Relaxed structures from a DFT study of interstitial O in GaSb (F-43m)

They can include metastable forms and reference structures, such as a clean host or a free molecule. Learned potentials proposed many of the starting structures, and made any amorphous part.

A periodic cell (Ga27OSb27, charge -2), relaxed in r2SCAN+rVV10:
55
Lattice="9.157 0 -9.157 0 9.157 -9.157 9.157 9.157 0" pbc="T T T"
Ga 9.151 9.162 -18.3
Sb 13.726 13.747 -16.952
Sb 10.675 10.708 -16.772
Sb 16.775 16.791 -16.772
Ga 12.222 9.174 -15.249
Ga 14.921 12.611 -14.91
Ga 12.588 14.973 -14.924
O 13.842 13.88 -13.832
Sb 10.69 7.663 -13.724
Sb 7.659 10.713 -13.714
Sb 13.666 10.678 -13.66
Sb 10.64 13.72 -13.681
Sb 16.96 13.749 -13.718
Sb 13.732 17.018 -13.731
Ga 14.927 14.975 -12.577
Ga 12.205 6.104 -12.198
Ga 15.256 9.174 -12.214
Ga 9.079 9.085 -12.146
Ga 12.128 12.18 -12.125
Sb 7.456 7.482 -10.82
Sb 10.658 4.622 -10.654
Sb 13.726 7.665 -10.685
Sb 16.78 10.707 -10.671
Sb 7.663 13.742 -10.674
Sb 10.688 16.807 -10.683
Sb 10.599 10.617 -10.609
Sb 4.606 10.683 -10.64
Sb 13.684 13.716 -10.635
Ga 9.151 6.285 -9.158
Ga 6.244 9.146 -9.157
Ga 6.106 3.094 -9.132
Ga 3.065 6.13 -9.13
Ga 12.138 9.09 -9.085
Ga 9.072 12.131 -9.072
Sb 13.713 10.707 -7.663
Sb 10.674 13.739 -7.663
Sb 7.644 4.641 -7.642
Sb 4.597 7.675 -7.633
Sb 10.806 7.49 -7.467
Sb 7.482 10.774 -7.479
Ga 9.153 9.144 -6.24
Ga 6.131 0.104 -6.129
Ga 9.137 3.098 -6.101
Ga 0.064 6.13 -6.12
Ga 6.091 6.117 -6.091
Ga 12.19 12.216 -6.101
Sb 4.566 4.579 -4.573
Sb 7.632 7.673 -4.595
Sb 10.64 10.675 -4.606
Ga 9.135 6.133 -3.061
Ga 3.026 0.105 -3.023
Ga 0.056 3.041 -3.018
Ga 6.1 3.067 -3.033
Ga 6.123 6.131 -0.059
Ga 3.022 3.044 -0.045

A periodic cell (Ga27OSb27), relaxed in r2SCAN+rVV10:
55
Lattice="9.157 0 -9.157 0 9.157 -9.157 9.157 9.157 0" pbc="T T T"
Sb 16.67 16.674 -16.757
Sb 13.691 13.735 -16.728
Sb 10.431 10.404 -16.546
Ga 15.223 12.189 -15.239
Ga 18.27 15.227 -15.227
Ga 12.135 9.051 -15.082
Sb 7.772 10.655 -13.861
Sb 13.692 10.667 -13.701
Sb 16.739 13.708 -13.698
Sb 10.7 13.805 -13.664
Sb 13.721 16.824 -13.687
Sb 10.645 7.498 -13.612
Ga 6.258 12.188 -12.364
Ga 6.081 6.11 -12.182
Ga 9.143 9.131 -12.176
Ga 15.231 9.138 -12.192
Ga 12.194 12.21 -12.175
Ga 18.283 12.188 -12.183
Sb 4.729 10.725 -10.836
Sb 13.704 7.613 -10.661
Sb 10.659 10.681 -10.665
Sb 16.738 10.671 -10.656
Sb 7.617 13.738 -10.699
Sb 10.619 4.564 -10.639
Sb 7.581 7.654 -10.65
Sb 13.701 13.76 -10.65
Sb 10.67 16.858 -10.611
Ga 15.191 6.035 -9.154
Ga 9.131 12.222 -9.154
Ga 3.015 6.123 -9.118
Ga 9.127 6.149 -9.137
Ga 18.133 9.06 -9.112
Ga 6.051 9.208 -9.141
Ga 12.19 9.159 -9.141
Ga 15.231 12.217 -9.139
O 2.671 10.707 -8.751
Sb 7.568 4.642 -7.637
Sb 4.5 7.706 -7.616
Sb 10.66 7.653 -7.603
Sb 7.61 10.697 -7.617
Sb 13.716 10.686 -7.613
Sb 10.654 13.733 -7.609
Ga 3.04 3.063 -6.087
Ga 9.21 3.224 -6.144
Ga 6.036 6.173 -6.111
Ga 12.2 6.159 -6.065
Ga 9.128 9.177 -6.08
Ga 15.241 9.152 -6.094
Sb 4.594 4.573 -4.573
Sb 7.612 7.633 -4.562
Sb 10.668 10.694 -4.562
Ga 3.038 0.05 -3.006
Ga 3.05 6.017 -2.982
Ga 9.159 6.173 -2.986
Ga 3.276 3.184 -0.221

A periodic cell (Ga27OSb27), relaxed in r2SCAN+rVV10:
55
Lattice="9.157 0 -9.157 0 9.157 -9.157 9.157 9.157 0" pbc="T T T"
Ga 15.275 15.279 -18.293
Sb 10.675 10.703 -16.778
Sb 13.737 13.757 -16.775
Sb 16.818 16.789 -16.767
Ga 12.24 9.229 -15.229
Ga 15.286 12.276 -15.228
Ga 12.191 15.252 -15.248
Ga 6.12 9.047 -15.149
Sb 16.953 13.802 -13.876
Sb 10.716 7.657 -13.75
Sb 7.62 10.678 -13.713
Sb 13.756 10.756 -13.693
Sb 10.644 13.733 -13.729
Sb 13.689 16.736 -13.656
Ga 6.377 6.249 -12.387
Ga 9.112 3.114 -12.186
Ga 12.211 6.127 -12.195
Ga 9.169 9.153 -12.212
Ga 15.249 9.187 -12.171
Ga 6.108 12.221 -12.188
Ga 12.106 12.166 -12.2
O 15.132 13.838 -11.506
Sb 10.671 4.609 -10.673
Sb 13.735 7.643 -10.658
Sb 10.646 10.637 -10.659
Sb 4.569 10.718 -10.658
Sb 16.732 10.758 -10.655
Sb 7.637 13.749 -10.666
Sb 10.647 16.841 -10.673
Sb 7.655 7.703 -10.647
Sb 13.539 13.46 -10.422
Ga 9.11 0.06 -9.155
Ga 9.118 6.1 -9.15
Ga 3.116 6.244 -9.176
Ga 12.193 3.086 -9.138
Ga 12.19 9.134 -9.119
Ga 6.129 9.229 -9.131
Ga 9.172 12.224 -9.146
Ga 15.195 12.068 -8.952
Sb 10.825 13.722 -7.712
Sb 7.583 4.577 -7.617
Sb 10.644 7.616 -7.606
Sb 4.623 7.704 -7.59
Sb 7.65 10.733 -7.591
Sb 13.715 10.534 -7.469
Ga 0.167 6.107 -6.229
Ga 3.063 3.028 -6.051
Ga 9.125 3.049 -6.105
Ga 6.106 6.121 -6.073
Ga 9.16 9.175 -6.074
Sb 4.58 4.593 -4.555
Sb 7.619 7.665 -4.547
Sb 10.654 10.714 -4.527
Ga 3.041 0.035 -3.02
Ga 9.151 6.12 -3.037

A periodic cell (Ga27OSb27, charge -2), relaxed in r2SCAN+rVV10:
55
Lattice="9.157 0 -9.157 0 9.157 -9.157 9.157 9.157 0" pbc="T T T"
Sb 13.733 13.735 -16.92
Sb 10.681 10.688 -16.788
Sb 16.779 16.782 -16.779
Ga 14.989 12.509 -14.979
Ga 12.543 14.956 -14.933
Sb 10.679 7.649 -13.712
Sb 13.737 10.583 -13.738
Sb 7.665 10.666 -13.702
Sb 10.55 13.741 -13.742
Sb 16.928 13.741 -13.729
O 13.742 13.754 -13.736
Sb 13.735 16.96 -13.736
Ga 12.515 12.534 -12.51
Ga 14.934 14.954 -12.537
Ga 6.115 12.204 -12.199
Ga 9.153 9.129 -12.072
Sb 7.489 7.498 -10.825
Sb 10.776 10.766 -10.779
Sb 10.667 4.617 -10.665
Sb 13.713 7.648 -10.676
Sb 16.787 10.689 -10.683
Sb 7.658 13.712 -10.653
Sb 10.691 16.781 -10.692
Sb 4.609 10.666 -10.649
Sb 13.741 13.741 -10.543
Ga 9.153 6.267 -9.16
Ga 6.237 9.128 -9.162
Ga 12.071 9.13 -9.158
Ga 9.156 12.06 -9.16
Ga 9.156 18.299 -9.158
Ga 6.126 3.036 -9.102
Ga 3.037 6.119 -9.1
Sb 13.701 10.66 -7.668
Sb 10.649 13.711 -7.664
Sb 7.648 4.616 -7.647
Sb 4.599 7.649 -7.635
Sb 10.813 7.503 -7.5
Sb 7.543 10.757 -7.54
Ga 9.159 9.124 -6.235
Ga 6.126 0.075 -6.124
Ga 9.107 3.037 -6.124
Ga 0.058 6.121 -6.119
Ga 6.092 6.088 -6.093
Ga 3.04 9.126 -6.115
Ga 12.196 12.2 -6.119
Sb 4.574 4.547 -4.582
Sb 7.633 7.647 -4.598
Sb 10.647 10.662 -4.612
Ga 3.065 6.089 -3.063
Ga 3.032 0.074 -3.032
Ga 0.055 3.037 -3.03
Ga 9.102 6.119 -3.037
Ga 6.115 9.125 -3.039
Ga 6.119 6.119 -0.052
Ga 3.032 3.037 -0.048

A periodic cell (Ga27OSb27, charge -2), relaxed in r2SCAN+rVV10:
55
Lattice="9.157 0 -9.157 0 9.157 -9.157 9.157 9.157 0" pbc="T T T"
Sb 10.688 10.65 -16.787
Sb 13.75 13.743 -16.805
Sb 16.757 16.765 -16.82
Ga 9.148 6.166 -15.252
Ga 9.178 12.193 -15.269
Ga 6.155 9.145 -15.249
Ga 15.214 12.216 -15.24
Ga 12.231 15.216 -15.243
Sb 10.72 7.607 -13.711
Sb 13.777 10.649 -13.7
Sb 7.624 10.709 -13.722
Sb 10.666 13.748 -13.723
Sb 16.805 13.727 -13.746
Sb 13.742 16.79 -13.737
Ga 9.143 9.13 -12.262
Ga 12.236 12.219 -12.267
Ga 9.153 3.058 -12.162
Ga 3.073 9.143 -12.167
Ga 15.264 15.24 -12.21
Sb 10.687 10.68 -10.837
Sb 10.71 4.586 -10.688
Sb 7.636 7.625 -10.684
Sb 4.597 10.704 -10.691
Sb 16.766 10.656 -10.712
Sb 13.73 13.726 -10.671
Sb 10.655 16.765 -10.721
Sb 13.663 7.725 -10.561
Sb 7.785 13.599 -10.531
Ga 6.165 3.063 -9.166
Ga 9.15 6.061 -9.168
Ga 3.068 6.168 -9.171
Ga 6.063 9.128 -9.172
Ga 3.05 12.19 -9.141
Ga 11.896 9.5 -8.837
Ga 9.508 11.87 -8.819
O 10.679 10.675 -7.669
Sb 7.631 4.593 -7.604
Sb 10.701 7.505 -7.635
Sb 4.611 7.605 -7.598
Sb 7.492 10.68 -7.631
Sb 13.858 10.71 -7.609
Sb 10.701 13.869 -7.618
Ga 9.529 9.526 -6.464
Ga 12.082 12.092 -6.248
Ga 3.073 9.152 -6.092
Ga 6.147 6.117 -5.973
Sb 7.764 7.734 -4.659
Sb 4.528 4.519 -4.633
Sb 10.72 10.712 -4.467
Ga 6.14 3.17 -3.017
Ga 3.177 6.112 -3.018
Ga 9.021 6.068 -3.045
Ga 6.118 8.995 -3.047
Ga 6.115 6.064 -0.131
Ga 9.153 9.144 -0.011

A periodic cell (Ga64OSb64), relaxed in r2SCAN+rVV10:
129
Lattice="-12.2093 0 12.2093 0 12.2093 12.2093 -12.2093 12.2093 0" pbc="T T T"
Ga -9.166 9.176 0.011
Ga -6.09 3.046 3.046
Ga -9.148 6.097 3.054
Ga -9.186 12.086 3.21
Sb -13.646 13.716 4.5
Sb -4.547 4.569 4.56
Sb -7.604 7.628 4.559
Sb -10.694 10.558 4.683
Ga -15.162 15.249 6.015
Ga -9.136 3.044 6.101
Ga -6.077 6.101 6.08
Ga -12.194 12.187 6.114
Ga -6.112 12.198 6.11
Ga -9.148 15.262 6.115
Ga -9.128 9.064 6.159
Sb -16.672 13.712 7.517
Sb -7.594 4.576 7.608
Sb -4.564 7.627 7.622
Sb -13.726 10.667 7.631
Sb -7.629 10.659 7.636
Sb -10.671 13.729 7.629
Sb -13.71 16.785 7.605
Sb -10.673 7.571 7.652
Ga -18.146 15.267 9.001
Ga -12.187 9.139 9.145
Ga -12.197 15.259 9.146
Ga -15.23 18.314 9.138
Ga -9.132 0.044 9.174
Ga -15.263 6.103 9.159
Ga -9.139 6.069 9.159
Ga -6.098 9.135 9.157
Ga -18.312 9.168 9.16
Ga -15.248 12.193 9.153
Ga -9.146 12.199 9.156
Ga -3.059 12.198 9.161
Ga -6.103 15.264 9.16
Sb -19.661 13.786 10.506
Sb -10.696 4.585 10.681
Sb -13.735 7.643 10.673
Sb -7.622 7.607 10.684
Sb -16.793 10.697 10.689
Sb -10.672 10.673 10.677
Sb -4.579 10.663 10.686
Sb -13.722 13.731 10.67
Sb -7.623 13.733 10.681
Sb -16.752 16.786 10.655
Sb -10.676 16.786 10.683
Sb -13.707 19.842 10.662
Ga -8.912 3.168 11.972
Ga -18.318 6.119 12.211
Ga -12.207 6.134 12.202
Ga -9.143 9.148 12.202
Ga -15.259 9.171 12.199
Ga -0.151 12.093 12.237
Ga -12.2 12.203 12.201
Ga -6.099 12.2 12.206
Ga -18.332 12.253 12.188
Ga -15.248 15.254 12.197
Ga -9.148 15.258 12.208
Ga -3.059 15.263 12.204
Ga -18.306 18.277 12.199
Ga -12.206 18.309 12.209
Ga -15.306 21.28 12.185
O -21.74 13.769 12.619
Sb -13.751 4.617 13.71
Sb -10.68 7.648 13.734
Sb -16.793 7.66 13.726
Sb -19.871 10.738 13.73
Sb -13.734 10.694 13.732
Sb -7.622 10.677 13.732
Sb -16.782 13.74 13.728
Sb -10.675 13.729 13.73
Sb -4.569 13.729 13.73
Sb -13.731 16.78 13.734
Sb -7.619 16.786 13.734
Sb -16.802 19.787 13.729
Sb -10.676 19.834 13.736
Sb -19.833 16.798 13.754
Sb -13.826 22.77 13.75
Sb -23.12 13.425 13.969
Ga -12.168 3.164 15.228
Ga -18.333 9.197 15.232
Ga -18.295 21.354 15.243
Ga -15.27 6.136 15.252
Ga -9.145 6.14 15.262
Ga -12.207 9.173 15.26
Ga -15.265 12.213 15.261
Ga -9.148 12.203 15.258
Ga -18.321 15.239 15.258
Ga -12.203 15.251 15.259
Ga -15.272 18.279 15.268
Ga -12.218 21.319 15.28
Ga -15.256 24.401 15.251
Sb -13.733 7.649 16.784
Sb -16.793 10.691 16.784
Sb -10.678 10.69 16.792
Sb -19.853 13.725 16.799
Sb -13.736 13.736 16.789
Sb -7.614 13.728 16.78
Sb -22.859 16.829 16.807
Sb -16.803 16.765 16.798
Sb -10.672 16.774 16.787
Sb -13.741 19.795 16.803
Sb -19.821 19.856 16.79
Sb -16.773 22.875 16.78
Ga -12.198 6.141 18.322
Ga -15.26 9.169 18.312
Ga -12.209 12.212 18.317
Ga -15.271 15.245 18.323
Ga -18.313 18.311 18.317
Ga -12.21 18.272 18.329
Ga -15.253 21.347 18.314
Ga -21.348 21.38 18.315
Ga -18.302 24.399 18.3
Sb -13.731 10.687 19.846
Sb -16.799 13.722 19.849
Sb -10.674 13.739 19.836
Sb -19.841 16.798 19.85
Sb -16.79 19.841 19.845
Sb -22.875 19.868 19.849
Sb -19.84 22.908 19.849
Sb -13.746 16.762 19.86
Ga -12.204 15.238 21.377
Ga -21.364 18.325 21.376
Ga -24.382 21.407 21.385
Sb -13.747 13.725 22.905
Sb -16.794 16.8 22.897
Sb -19.845 19.862 22.9
Sb -22.881 22.95 22.925

A periodic cell (Ga64OSb64), relaxed in r2SCAN+rVV10:
129
Lattice="-12.2093 0 12.2093 0 12.2093 12.2093 -12.2093 12.2093 0" pbc="T T T"
Ga -6.095 3.049 3.047
Ga -9.147 6.101 3.049
Ga -9.185 12.071 3.212
Sb -7.607 7.635 4.548
Sb -13.674 13.724 4.516
Sb -4.551 4.571 4.557
Sb -10.708 10.554 4.684
Ga -15.187 15.255 6.033
Ga -9.137 3.049 6.097
Ga -6.079 6.113 6.07
Ga -12.209 12.201 6.109
Ga -6.109 12.203 6.105
Ga -9.152 15.263 6.112
Ga -9.133 9.071 6.16
Sb -16.686 13.712 7.535
Sb -7.599 4.589 7.594
Sb -4.563 7.626 7.618
Sb -13.73 10.669 7.631
Sb -7.626 10.663 7.631
Sb -10.676 13.725 7.629
Sb -13.711 16.785 7.606
Sb -10.678 7.567 7.654
Ga -5.951 3.086 9.001
Ga -12.192 9.142 9.146
Ga -12.198 15.263 9.149
Ga -15.226 18.323 9.136
Ga -9.121 0.051 9.173
Ga -15.259 6.102 9.159
Ga -9.135 6.07 9.167
Ga -6.096 9.143 9.152
Ga -18.311 9.167 9.158
Ga -15.249 12.202 9.155
Ga -9.146 12.201 9.155
Ga -3.051 12.205 9.164
Sb -19.659 13.801 10.505
Sb -10.693 4.583 10.676
Sb -13.733 7.636 10.676
Sb -7.616 7.611 10.68
Sb -16.79 10.693 10.687
Sb -10.672 10.67 10.676
Sb -4.577 10.666 10.681
Sb -13.719 13.729 10.673
Sb -7.623 13.731 10.68
Sb -16.747 16.792 10.654
Sb -10.675 16.783 10.682
Sb -13.701 19.845 10.664
Ga -8.926 3.164 11.98
Ga -18.316 6.12 12.211
Ga -12.2 6.124 12.2
Ga -9.14 9.149 12.199
Ga -21.37 9.178 12.219
Ga -15.254 9.168 12.199
Ga -12.196 12.206 12.201
Ga -6.1 12.203 12.205
Ga -18.322 12.262 12.175
Ga -15.245 15.258 12.197
Ga -9.148 15.259 12.208
Ga -3.057 15.264 12.209
Ga -18.31 18.278 12.195
Ga -12.203 18.312 12.207
Ga -15.308 21.288 12.186
Ga -12.36 24.286 12.242
O -21.785 13.804 12.66
Sb -13.742 4.607 13.712
Sb -10.677 7.641 13.731
Sb -16.79 7.653 13.728
Sb -19.862 10.742 13.719
Sb -13.729 10.69 13.728
Sb -7.621 10.675 13.731
Sb -16.777 13.738 13.725
Sb -10.67 13.727 13.73
Sb -4.572 13.726 13.732
Sb -19.83 16.798 13.746
Sb -13.726 16.779 13.731
Sb -7.62 16.784 13.731
Sb -16.803 19.785 13.732
Sb -10.676 19.834 13.733
Sb -13.828 22.765 13.766
Sb -23.143 13.401 13.995
Ga -12.186 3.146 15.247
Ga -18.325 9.201 15.227
Ga -18.3 21.355 15.247
Ga -15.262 6.131 15.252
Ga -9.141 6.13 15.255
Ga -12.203 9.172 15.257
Ga -15.256 12.216 15.258
Ga -9.146 12.205 15.259
Ga -18.323 15.24 15.252
Ga -12.2 15.253 15.254
Ga -15.269 18.278 15.269
Ga -12.222 21.312 15.283
Ga -15.262 24.407 15.259
Sb -13.729 7.644 16.782
Sb -16.786 10.689 16.779
Sb -10.676 10.687 16.789
Sb -19.856 13.72 16.791
Sb -13.73 13.736 16.787
Sb -7.614 13.725 16.783
Sb -22.862 16.821 16.799
Sb -16.802 16.759 16.794
Sb -10.669 16.773 16.778
Sb -19.825 19.846 16.791
Sb -13.744 19.791 16.806
Sb -16.779 22.874 16.785
Ga -12.195 6.136 18.316
Ga -15.256 9.17 18.311
Ga -12.205 12.214 18.316
Ga -15.269 15.245 18.321
Ga -18.311 18.31 18.317
Ga -12.21 18.267 18.325
Ga -21.349 21.379 18.312
Ga -15.254 21.351 18.315
Ga -18.301 24.407 18.308
Sb -13.726 10.686 19.845
Sb -16.793 13.72 19.846
Sb -10.668 13.737 19.835
Sb -19.84 16.789 19.847
Sb -16.788 19.836 19.846
Sb -22.876 19.862 19.849
Sb -19.838 22.904 19.849
Sb -13.742 16.756 19.858
Ga -12.201 15.236 21.38
Ga -18.309 15.265 21.368
Ga -21.363 18.324 21.375
Ga -24.377 21.409 21.383
Sb -13.737 13.718 22.915
Sb -16.791 16.794 22.898
Sb -19.843 19.857 22.899
Sb -22.872 22.949 22.922

A periodic cell (Ga64OSb64), relaxed in r2SCAN+rVV10:
129
Lattice="-12.2093 0 12.2093 0 12.2093 12.2093 -12.2093 12.2093 0" pbc="T T T"
Ga -9.135 6.138 3.045
Ga -12.206 9.171 3.046
Ga -12.2 15.247 3.05
Ga -3.059 6.061 3.065
Sb -4.601 4.548 4.584
Sb -7.608 7.646 4.579
Sb -10.673 10.686 4.578
Sb -13.734 13.732 4.576
Ga -9.15 3.046 6.114
Ga -12.187 6.139 6.106
Ga -6.101 6.1 6.107
Ga -3.041 9.135 6.108
Ga -15.257 9.162 6.097
Ga -9.133 9.171 6.103
Ga -12.205 12.208 6.101
Ga -15.27 15.243 6.107
Ga -12.207 18.269 6.117
Sb -7.628 4.582 7.637
Sb -4.577 7.626 7.638
Sb -10.657 7.656 7.639
Sb -13.728 10.684 7.629
Sb -7.616 10.696 7.633
Sb -16.798 13.72 7.633
Sb -10.673 13.734 7.621
Sb -13.745 16.759 7.645
Ga -15.22 6.111 9.139
Ga -12.196 3.048 9.153
Ga -9.152 6.108 9.166
Ga -12.166 9.198 9.166
Ga -6.097 9.163 9.161
Ga -21.358 12.197 9.158
Ga -15.268 12.193 9.154
Ga -9.124 12.247 9.155
Ga -3.044 12.187 9.178
Ga -12.205 15.235 9.159
Ga -18.311 15.258 9.159
Ga -15.26 18.306 9.162
Ga -9.138 18.26 9.188
Ga -12.188 21.344 9.16
Sb -7.462 13.777 10.511
Sb -10.675 4.576 10.686
Sb -13.694 7.639 10.663
Sb -7.629 7.644 10.689
Sb -16.783 10.665 10.688
Sb -10.651 10.731 10.703
Sb -4.592 10.689 10.707
Sb -19.834 13.73 10.683
Sb -13.747 13.722 10.685
Sb -16.791 16.79 10.69
Sb -10.699 16.761 10.7
Sb -13.733 19.837 10.682
Ga -8.888 15.383 11.995
Ga -15.247 3.045 12.201
Ga -18.272 6.108 12.198
Ga -12.203 6.099 12.211
Ga -6.106 6.11 12.212
Ga -15.271 9.1 12.192
Ga -9.158 9.165 12.221
Ga -3.045 9.159 12.205
Ga -12.313 12.121 12.213
Ga -24.405 12.203 12.206
Ga -18.308 12.199 12.208
Ga -6.137 12.251 12.2
Ga -21.356 15.256 12.211
Ga -15.264 15.254 12.206
Ga -12.206 18.318 12.21
O -9.361 13.851 12.879
Sb -13.726 4.568 13.736
Sb -16.769 7.605 13.737
Sb -10.676 7.623 13.739
Sb -19.829 10.672 13.733
Sb -7.669 10.729 13.739
Sb -22.878 13.726 13.735
Sb -16.779 13.726 13.733
Sb -4.577 13.74 13.726
Sb -19.83 16.784 13.738
Sb -13.745 16.804 13.722
Sb -7.589 16.843 13.736
Sb -10.683 19.848 13.733
Sb -16.791 19.856 13.731
Sb -13.734 22.903 13.731
Sb -13.785 10.599 13.75
Sb -10.899 13.419 14.003
Ga -18.287 9.15 15.249
Ga -6.119 9.189 15.232
Ga -6.127 15.243 15.242
Ga -12.216 9.11 15.283
Ga -21.351 12.2 15.26
Ga -15.251 12.197 15.255
Ga -3.058 12.213 15.257
Ga -18.3 15.253 15.258
Ga -12.179 15.35 15.261
Ga -21.358 18.304 15.266
Ga -15.267 18.328 15.257
Ga -9.2 12.047 15.444
Sb -13.662 13.716 16.739
Sb -13.741 7.583 16.803
Sb -16.766 10.67 16.786
Sb -19.82 13.724 16.784
Sb -7.658 13.721 16.783
Sb -22.88 16.771 16.787
Sb -16.762 16.776 16.779
Sb -10.641 16.826 16.802
Sb -19.816 19.835 16.772
Sb -13.728 19.851 16.778
Sb -16.792 22.897 16.782
Sb -10.706 10.535 16.925
Ga -18.288 12.201 18.308
Ga -12.208 12.179 18.342
Ga -6.118 12.203 18.306
Ga -21.344 15.25 18.308
Ga -15.178 15.252 18.255
Ga -18.292 18.31 18.296
Ga -21.339 21.256 18.391
Sb -16.681 13.718 19.764
Sb -10.676 13.727 19.842
Sb -19.813 16.787 19.821
Sb -13.7 16.79 19.818
Sb -16.772 19.836 19.832
Sb -19.837 22.873 19.844
Sb -13.735 10.659 19.861
Sb -22.883 19.762 19.886
Ga -18.163 15.285 21.233
Ga -18.304 21.351 21.362
Sb -13.719 13.73 22.889
Sb -16.742 16.797 22.87
Sb -19.825 19.824 22.891
Sb -22.879 22.881 22.893
Ga -21.35 21.352 24.414

A periodic cell (Ga27OSb27), relaxed in r2SCAN+rVV10:
55
Lattice="9.157 0 -9.157 0 9.157 -9.157 9.157 9.157 0" pbc="T T T"
Sb 16.791 16.848 -16.901
Sb 10.696 10.694 -16.813
Sb 13.718 13.74 -16.82
Ga 9.283 6.373 -15.373
Ga 9.159 12.193 -15.275
Ga 12.193 15.236 -15.256
Ga 15.286 18.26 -15.269
O 8.103 6.006 -13.999
Sb 10.82 7.733 -13.767
Sb 7.636 10.655 -13.756
Sb 13.767 10.73 -13.725
Sb 10.666 13.717 -13.729
Sb 13.776 16.707 -13.742
Sb 16.49 13.459 -13.436
Ga 9.161 9.104 -12.258
Ga 6.111 12.178 -12.23
Ga 12.184 12.193 -12.186
Ga 9.144 15.245 -12.204
Ga 12.249 18.243 -12.231
Ga 15.083 15.161 -12.039
Sb 10.677 4.581 -10.706
Sb 7.628 7.554 -10.748
Sb 13.719 7.629 -10.695
Sb 4.586 10.65 -10.709
Sb 10.649 10.642 -10.699
Sb 16.762 10.689 -10.684
Sb 7.614 13.715 -10.693
Sb 10.675 16.778 -10.689
Sb 13.56 13.711 -10.511
Ga 9.135 6.077 -9.162
Ga 6.119 9.088 -9.218
Ga 12.191 9.142 -9.158
Ga 9.139 12.179 -9.174
Ga 15.223 12.184 -9.128
Ga 12.066 15.264 -9.021
Sb 7.619 10.629 -7.673
Sb 7.611 4.56 -7.629
Sb 4.578 7.629 -7.642
Sb 10.669 7.6 -7.639
Sb 13.723 10.635 -7.603
Sb 10.583 13.681 -7.538
Ga 6.091 12.181 -6.2
Ga 6.088 6.091 -6.108
Ga 9.142 9.127 -6.114
Ga 3.143 9.244 -6.127
Ga 12.204 12.173 -6.085
Sb 4.573 4.558 -4.582
Sb 7.618 7.614 -4.58
Sb 10.698 10.615 -4.58
Ga 3.052 6.104 -3.079
Ga 6.098 9.146 -3.058
Ga 0.054 2.973 -3.026
Ga 9.166 9.202 -0.058
Ga 3.059 3.038 -0.043
Ga 6.102 6.104 -0.024

A periodic cell (Ga64OSb64), relaxed in r2SCAN+rVV10:
129
Lattice="-12.2093 0 12.2093 0 12.2093 12.2093 -12.2093 12.2093 0" pbc="T T T"
Ga -3.06 6.106 3.049
Ga -6.111 9.149 3.055
Sb -4.582 4.575 4.575
Sb -7.637 7.615 4.57
Sb -10.681 10.683 4.568
Sb -13.73 13.745 4.563
Ga -6.105 0.008 6.106
Ga -3.052 3.049 6.099
Ga -9.17 3.058 6.113
Ga -12.203 6.124 6.102
Ga -6.106 6.101 6.103
Ga -9.166 9.139 6.087
Ga -15.249 9.192 6.095
Ga -3.061 9.155 6.112
Ga -12.2 12.221 6.088
Ga -6.123 12.209 6.101
Ga -12.21 18.315 6.111
Sb -7.635 4.585 7.633
Sb -10.689 7.649 7.644
Sb -4.582 7.626 7.634
Sb -13.721 10.712 7.629
Sb -7.63 10.659 7.613
Sb -16.79 13.746 7.635
Sb -10.685 13.767 7.612
Sb -13.735 16.782 7.63
Ga -15.157 6.224 9.141
Ga -9.186 12.186 9.088
Ga -9.162 0.004 9.162
Ga -12.213 3.068 9.161
Ga -6.108 3.059 9.162
Ga -9.159 6.113 9.159
Ga -6.109 9.145 9.16
Ga -18.312 9.165 9.153
Ga -12.185 9.207 9.164
Ga -15.262 12.217 9.161
Ga -3.048 12.204 9.182
Ga -12.214 15.261 9.169
Ga -15.259 18.308 9.158
Ga -9.128 18.281 9.159
Ga -12.214 21.354 9.17
O -7.127 15.16 10.396
Sb -10.683 4.591 10.687
Sb -7.638 7.638 10.693
Sb -13.688 7.712 10.702
Sb -16.789 10.691 10.685
Sb -10.684 10.717 10.702
Sb -4.566 10.656 10.688
Sb -19.843 13.743 10.687
Sb -13.743 13.742 10.695
Sb -10.652 16.745 10.693
Sb -16.792 16.797 10.691
Sb -13.728 19.818 10.696
Sb -7.93 13.492 10.998
Ga -15.251 3.072 12.186
Ga -9.157 3.061 12.212
Ga -12.21 6.117 12.208
Ga -6.106 6.113 12.217
Ga -15.286 9.158 12.228
Ga -9.162 9.167 12.214
Ga -24.408 12.205 12.205
Ga -18.316 12.213 12.213
Ga -12.244 12.209 12.242
Ga -15.27 15.268 12.222
Ga -12.183 18.283 12.2
Ga -15.249 21.344 12.219
Ga -9.149 21.35 12.206
Ga -6.061 12.143 12.262
Ga -9.34 15.198 12.392
Sb -13.736 4.589 13.732
Sb -16.816 7.613 13.734
Sb -10.691 7.646 13.741
Sb -19.839 10.679 13.733
Sb -22.893 13.742 13.733
Sb -16.796 13.745 13.745
Sb -4.577 13.762 13.72
Sb -7.633 16.744 13.696
Sb -19.843 16.801 13.74
Sb -13.739 16.796 13.743
Sb -10.674 19.826 13.731
Sb -13.728 22.893 13.726
Sb -13.768 10.681 13.761
Sb -7.647 10.677 13.769
Sb -16.797 19.852 13.752
Sb -10.844 13.712 13.903
Ga -3.045 12.225 15.235
Ga -9.135 18.283 15.233
Ga -12.202 21.36 15.248
Ga -12.205 3.068 15.253
Ga -9.157 6.122 15.261
Ga -12.22 9.162 15.277
Ga -6.106 9.179 15.272
Ga -21.365 12.207 15.251
Ga -15.282 12.219 15.287
Ga -9.181 12.205 15.299
Ga -18.316 15.277 15.269
Ga -6.117 15.258 15.262
Ga -15.259 18.323 15.265
Ga -12.323 15.29 15.385
Sb -13.745 7.629 16.796
Sb -16.803 10.68 16.799
Sb -10.702 10.68 16.822
Sb -19.843 13.739 16.777
Sb -7.64 13.743 16.798
Sb -22.894 16.803 16.782
Sb -16.787 16.805 16.793
Sb -10.683 16.805 16.793
Sb -19.858 19.893 16.769
Sb -13.733 19.858 16.785
Sb -16.78 22.923 16.776
Sb -13.816 13.744 16.875
Ga -18.304 18.4 18.245
Ga -12.232 12.213 18.338
Ga -21.351 15.282 18.293
Ga -21.385 21.363 18.345
Ga -15.328 15.274 18.39
Sb -19.822 16.88 19.729
Sb -10.693 13.744 19.85
Sb -13.728 16.813 19.838
Sb -16.771 19.877 19.825
Sb -19.842 22.904 19.842
Sb -13.746 10.675 19.859
Sb -16.839 13.714 19.898
Sb -22.895 19.82 19.871
Ga -18.163 15.54 21.243
Sb -13.724 13.739 22.897
Sb -16.641 16.915 22.861
Sb -19.83 19.834 22.885
Sb -22.886 22.884 22.894
Ga -18.306 18.279 24.38
